Relaxed structures: Li2NbSbO6

In Li2NbSbO6, every Li atom was replaced by H, Na, K or Cu. Each began in the structure of Li2NbSbO6, and the atoms and the lattice relaxed within its symmetry.

Cu2NbSbO6 (R-3), relaxed in PBE (VASP):
{"group": "R-3", "cell": {"a": 5.262, "c": 14.178}, "sites": [["Cu", "6c", 0, 0, 0.2517], ["Nb", "3a", 0, 0, 0], ["O", "18f", 0.0015, 0.6217, 0.7504], ["Sb", "3b", 0, 0, 0.5]]}
